Computed properties of LuSc5SiSe3S2 (Cm)

LuSc5SiSe3S2 was derived from Y6SiSe3S2 (C2/m) by replacing 83.3% of the Y by Sc in an ordered pattern, then replacing Y by Lu.

We optimised the atoms and lattice with plane-wave r2SCAN in VASP, keeping the symmetry. For comparison we relaxed it with PBEsol (VASP) and the machine-learned potential PET-OMat-S.

Computing times, on virtual CPUs of a shared Intel Xeon server
Method | k-points | One run
r2SCAN (VASP) | 6×6×6 | 2.9 min on 16 CPUs
PBEsol (VASP) | 6×6×6 | 2.6 min on 8 CPUs
TM (VASP) | 6×6×6 | 6.7 min on 8 CPUs
PET-OMat-S | n/a | under 1 s on 1 CPU
One run is the wall time to compute the 12-atom cell from scratch, at fixed geometry with those k-points, plus any analysis of its bands, orbitals and charges, which differs between methods.

The formation energy's elemental references include the S8 molecule. The density of states is a broadened average over interpolated bands, and can be 20% or more from the value at the Fermi level itself.

{"space_group": "Cm (No. 8)", "abc_angstrom": [6.616, 11.457, 6.709], "angles": [90, 109.27, 90], "sites": [["Si", "2a", 0.003, 0, 0.9974], ["S", "4b", 0.4976, 0.1681, 0.9975], ["Se", "2a", 0.4959, 0, 0.502], ["Se", "4b", 0.003, 0.1704, 0.5026], ["Sc", "2a", 0.2535, 0, 0.7718], ["Lu", "2a", 0.7471, 0, 0.2329], ["Sc", "4b", 0.2394, 0.164, 0.2255], ["Sc", "4b", 0.2603, 0.337, 0.7723]]}

Property | Method and value
Formation energy (eV/atom) | r2SCAN gives −1.802, PBEsol gives −1.663, PET-OMat-S gives −1.590
Volume per atom (Å³) | r2SCAN gives 20.00, PBEsol gives 19.25, PET-OMat-S gives 20.09
Bulk modulus (GPa) | PET-OMat-S gives 81
Density of states within 0.4 eV of E_F (states/eV per atom) | r2SCAN gives 0.43, PBEsol gives 0.43

It has no band gap in r2SCAN, and the states at the Fermi level are mainly Sc d.

At 0 K, PET-OMat-S finds no imaginary vibration at the zone centre.